Relaxed structures: Al2B3N5

The amount of C in Al2B3N5 was varied, by putting it in place of one N atom (site 3 of 5) in cells of 30 and 10 atoms. In each cell the atoms and the lattice relaxed.

Al2B3N5 (Cm), relaxed in r2SCAN (VASP):
{"group": "Cm", "cell": {"a": 5.71, "b": 2.66, "c": 11.529, "beta": 91.91}, "sites": [["Al", "2a", 0.1938, 0.5, 0.1915], ["Al", "2a", 0.4555, 0, 0.7843], ["B", "2a", 0.2271, 0, 0.408], ["B", "2a", 0.2507, 0.5, 0.5952], ["B", "2a", 0.4896, 0.5, 0.0024], ["N", "2a", 0.0033, 0, 0.1316], ["N", "2a", 0.2187, 0.5, 0.3505], ["N", "2a", 0.2422, 0, 0.5364], ["N", "2a", 0.2651, 0.5, 0.7242], ["N", "2a", 0.4808, 0, 0.9434]]}

Al2B3N5 (Cm), relaxed in PBE+D3(BJ) (SIESTA):
{"group": "Cm", "cell": {"a": 5.68, "b": 2.674, "c": 11.605, "beta": 90.83}, "sites": [["Al", "2a", 0.1885, 0.5, 0.1922], ["Al", "2a", 0.4608, 0, 0.7849], ["B", "2a", 0.2235, 0, 0.408], ["B", "2a", 0.2574, 0.5, 0.5945], ["B", "2a", 0.4895, 0.5, 0.0024], ["N", "2a", 0.2101, 0.5, 0.3507], ["N", "2a", 0.2446, 0, 0.5361], ["N", "2a", 0.2724, 0.5, 0.7236], ["N", "2a", 0.4804, 0, 0.9437], ["N", "2a", 0.5, 0.5, 0.1314]]}

C substituting for N (site 3 of 5) in Al2B3N5 (Cm), 6.67% C, relaxed in r2SCAN (VASP):
30
Lattice="4.2725 -2.4396 -0.0226 0.87 4.8424 -0.0226 -0.3507 -0.1639 11.5901" pbc="T T T"
B 3.083 -0.033 -0.004
B 1.953 2.386 -0.004
B 5.084 2.375 -0.008
N -0.031 -0.014 1.53
N 3.11 -0.018 1.488
N 1.981 2.397 1.488
Al 1.504 -0.783 2.183
Al 3.502 1.636 2.189
Al 0.364 1.656 2.183
N 1.59 -0.754 4.021
N 0.442 1.703 4.021
N 3.583 1.674 4.031
B 1.031 0.482 4.675
B 4.165 0.476 4.701
B 3.038 2.89 4.701
C 1.047 0.489 6.203
N 4.183 0.501 6.186
N 3.069 2.887 6.186
B 1.653 -0.755 6.918
B 3.652 1.707 6.871
B 0.482 1.753 6.918
N 1.678 -0.723 8.414
N 3.681 1.72 8.358
N 0.522 1.751 8.414
Al 3.202 -1.47 9.093
Al 2.058 0.961 9.054
Al 0.927 3.399 9.093
N 3.279 -1.43 10.928
N 2.146 1.003 10.902
N 1.007 3.433 10.928

C substituting for N (site 3 of 5) in Al2B3N5 (Cm), 6.67% C, relaxed in PBE (VASP):
30
Lattice="4.305 -2.4425 -0.019 0.8886 4.8692 -0.019 -0.3405 -0.1591 11.6574" pbc="T T T"
B 3.112 -0.026 -0.001
B 1.977 2.403 -0.001
B 5.135 2.399 0
N -0.029 -0.014 1.537
N 3.139 -0.01 1.497
N 2.006 2.415 1.497
Al 1.519 -0.782 2.198
Al 0.375 1.668 2.198
Al 3.54 1.654 2.209
N 1.607 -0.751 4.051
N 0.455 1.715 4.051
N 3.623 1.693 4.066
B 1.048 0.49 4.708
B 4.21 0.49 4.737
B 3.077 2.915 4.737
C 1.066 0.498 6.241
N 4.23 0.517 6.226
N 3.11 2.913 6.226
B 3.698 1.728 6.914
B 1.674 -0.751 6.958
B 0.498 1.766 6.958
N 3.726 1.741 8.407
N 1.699 -0.719 8.46
N 0.538 1.765 8.46
Al 3.236 -1.466 9.149
Al 2.087 0.975 9.108
Al 0.952 3.423 9.149
N 3.318 -1.424 10.998
N 2.18 1.019 10.971
N 1.036 3.459 10.998

C substituting for N (site 3 of 5) in Al2B3N5 (Cm), 6.67% C, relaxed in PBE+D3(BJ) (SIESTA):
30
Lattice="4.2675 -2.4674 -0.0081 0.8455 4.8565 -0.0081 -0.2944 -0.1376 11.6747" pbc="T T T"
B 3.076 -0.044 0.008
B 1.94 2.388 0.008
B 5.058 2.363 0.021
N -0.02 -0.01 1.54
N 3.109 -0.026 1.509
N 1.974 2.401 1.509
Al 1.51 -0.79 2.21
Al 3.489 1.63 2.233
Al 0.363 1.665 2.21
N 1.586 -0.764 4.058
N 0.432 1.707 4.058
N 3.563 1.665 4.084
B 1.033 0.483 4.713
B 4.159 0.464 4.756
B 3.024 2.893 4.756
N 4.196 0.499 6.249
N 3.075 2.898 6.249
C 1.067 0.498 6.255
B 3.681 1.72 6.936
B 1.694 -0.748 6.972
B 0.513 1.78 6.972
N 3.714 1.735 8.436
N 1.728 -0.709 8.479
N 0.565 1.781 8.479
Al 2.097 0.98 9.138
Al 3.247 -1.467 9.182
Al 0.959 3.432 9.182
N 3.318 -1.429 11.027
N 2.18 1.019 10.997
N 1.033 3.462 11.027

C substituting for N (site 3 of 5) in Al2B3N5 (Cm), 20% C, relaxed in r2SCAN (VASP):
10
Lattice="1.1468 -2.4545 0 -3.1101 0.042 0.0236 0.3494 0.1632 -11.7508" pbc="T T T"
B 0.289 0.135 -11.726
N -1.65 -2.266 -10.21
Al -1.284 -0.6 -9.532
N -1.204 -0.562 -7.688
B -0.602 -1.777 -7.008
C -0.566 -1.759 -5.434
B -1.116 -0.522 -4.668
N -1.085 -0.507 -3.167
Al 0.428 -1.295 -2.483
N 0.497 -1.263 -0.641

C substituting for N (site 3 of 5) in Al2B3N5 (Cm), 20% C, relaxed in PBE (VASP):
10
Lattice="1.1502 -2.4617 0 -3.1384 0.0332 0.0211 0.3431 0.1603 -11.8193" pbc="T T T"
B 0.283 0.132 -11.794
N -1.68 -2.285 -10.275
Al -1.304 -0.609 -9.586
N -1.219 -0.57 -7.728
B -0.616 -1.787 -7.044
C -0.58 -1.771 -5.469
B -1.134 -0.53 -4.701
N -1.105 -0.516 -3.195
Al 0.424 -1.302 -2.499
N 0.496 -1.268 -0.643

C substituting for N (site 3 of 5) in Al2B3N5 (Cm), 20% C, relaxed in PBE+D3(BJ) (SIESTA):
10
Lattice="1.153 -2.4676 0 -3.0973 0.056 0.0088 0.2901 0.1356 -11.8352" pbc="T T T"
B 0.23 0.107 -11.812
N -1.69 -2.293 -10.302
Al -1.337 -0.625 -9.602
N -1.257 -0.587 -7.749
B -0.631 -1.798 -7.068
C -0.572 -1.77 -5.484
B -1.111 -0.519 -4.712
N -1.077 -0.503 -3.203
Al 0.43 -1.302 -2.495
N 0.49 -1.274 -0.644
